Computed properties of AgZnIn2 (R-3m)

The starting structure is a calculated one from the Alexandria database (agm004410121).

Method
Our DFT code relaxed the cell in r2SCAN, with our DFT code's soft PAW datasets, plane waves to 500 eV, Gaussian smearing of 0.1 eV. A copy was also relaxed with PBEsol (our DFT code), r2SCAN+rVV10+SOC (our DFT code) and the machine-learned potential PET-OMAD-S.

Computing times, on virtual CPUs of a shared AMD EPYC server
Method | k-points | One run
r2SCAN (our DFT code) | 13×13×13 | 75 s on 1 CPU
r2SCAN (VASP) | 13×13×13 | not given
PBEsol (our DFT code) | 13×13×13 | 46 s on 1 CPU
TM (VASP) | 13×13×13 | not given
r2SCAN+rVV10+SOC (our DFT code) | 13×13×13 | 88 s on 2 CPUs
HSE06 (our DFT code) | 11×11×11 | 35 s on 12 CPUs
PET-OMAD-S | n/a | under 1 s on 1 CPU
One run is the wall time to compute the 4-atom cell from scratch, at fixed geometry with those k-points, plus any analysis of its bands, orbitals and charges, which differs between methods.

A machine-learned potential finds that this structure, once disturbed, distorts and gains at least 16 meV per atom. The density of states is a broadened average over interpolated bands, and can be 20% or more from the value at the Fermi level itself. A review of the runs doubts the density of states from HSE06 (our DFT code), as the k-mesh, or the interpolation on it, may be too coarse.

Structure
The crystal is trigonal (R-3m). Its primitive cell in POSCAR format:
AgZnIn2
1.0
-3.2873 0 0
-1.6436 2.8469 0
0 -1.8979 -8.8188
Zn Ag In
1 1 2
Direct
0.5 0 0.5
0 0 0
0.249 0.5019 0.2529
0.751 0.4981 0.7471

Properties
Formation energy (eV/atom): r2SCAN gives 0.054, PBEsol gives 0.053, r2SCAN+rVV10+SOC gives 0.052, PET-OMAD-S gives 0.052
Volume per atom (Å³): r2SCAN gives 20.63, PBEsol gives 20.03, r2SCAN+rVV10+SOC gives 20.15, PET-OMAD-S gives 20.05
Bulk modulus (GPa): PBEsol gives 64, PET-OMAD-S gives 62
Density of states at E_F (states/eV per atom): r2SCAN gives 0.31, PBEsol gives 0.32, r2SCAN+rVV10+SOC gives 0.30
Shear modulus (GPa): PBEsol gives 17, PET-OMAD-S gives 18
Debye temperature from elasticity (K): PBEsol gives 179, PET-OMAD-S gives 180

It has no band gap in r2SCAN. It has none in HSE06 either.

Stability
At 0 K, PBEsol finds no imaginary vibration at the zone centre, though PET-OMAD-S finds it unstable, with imaginary vibration in a supercell of 64 atoms (down to 34i cm⁻¹). In r2SCAN it is unstable against its elements.